Relaxed structures: Y3Fe5O12

In Y3Fe5O12, every Fe atom was replaced by Al, Cr or Ga. Each began in the structure of Y3Fe5O12, and the atoms and the lattice relaxed within its symmetry.

Y3Fe5O12 (Ia-3d), spin-polarized, relaxed in r2SCAN:
{"group": "Ia-3d", "cell": {"a": 12.411}, "sites": [["Fe", "16a", 0, 0, 0], ["Fe", "24d", 0, 0.25, 0.375], ["O", "96h", 0.0265, 0.0579, 0.6511], ["Y", "24c", 0, 0.25, 0.125]]}

Y3Fe5O12 (Ia-3d), spin-polarized, relaxed in PBEsol (doubtful):
{"group": "Ia-3d", "cell": {"a": 12.141}, "sites": [["Fe", "16a", 0, 0, 0], ["Fe", "24d", 0, 0.25, 0.375], ["O", "96h", 0.026, 0.054, 0.6458], ["Y", "24c", 0, 0.25, 0.125]]}

Y3Al5O12 (Ia-3d), relaxed in r2SCAN:
{"group": "Ia-3d", "cell": {"a": 12.01}, "sites": [["Al", "16a", 0, 0, 0], ["Al", "24d", 0, 0.25, 0.375], ["O", "96h", 0.0307, 0.0504, 0.6489], ["Y", "24c", 0, 0.25, 0.125]]}

Y3Cr5O12 (Ia-3d), spin-polarized, relaxed in PBEsol:
{"group": "Ia-3d", "cell": {"a": 12.262}, "sites": [["Cr", "16a", 0, 0, 0], ["Cr", "24d", 0, 0.25, 0.375], ["O", "96h", 0.0251, 0.0547, 0.6509], ["Y", "24c", 0, 0.25, 0.125]]}

Y3Ga5O12 (Ia-3d), relaxed in r2SCAN:
{"group": "Ia-3d", "cell": {"a": 12.283}, "sites": [["Ga", "16a", 0, 0, 0], ["Ga", "24d", 0, 0.25, 0.375], ["O", "96h", 0.0276, 0.0552, 0.6499], ["Y", "24c", 0, 0.25, 0.125]]}

Y3Al5O12 (Ia-3d), held on the lattice of Y3Fe5O12, relaxed in r2SCAN:
{"group": "Ia-3d", "cell": {"a": 12.411}, "sites": [["Al", "16a", 0, 0, 0], ["Al", "24d", 0, 0.25, 0.375], ["O", "96h", 0.0294, 0.0464, 0.65], ["Y", "24c", 0, 0.25, 0.125]]}

Y3Al5O12 (Ia-3d), held on the lattice of Y3Fe5O12, relaxed in PBEsol:
{"group": "Ia-3d", "cell": {"a": 12.141}, "sites": [["Al", "16a", 0, 0, 0], ["Al", "24d", 0, 0.25, 0.375], ["O", "96h", 0.0297, 0.0499, 0.6494], ["Y", "24c", 0, 0.25, 0.125]]}
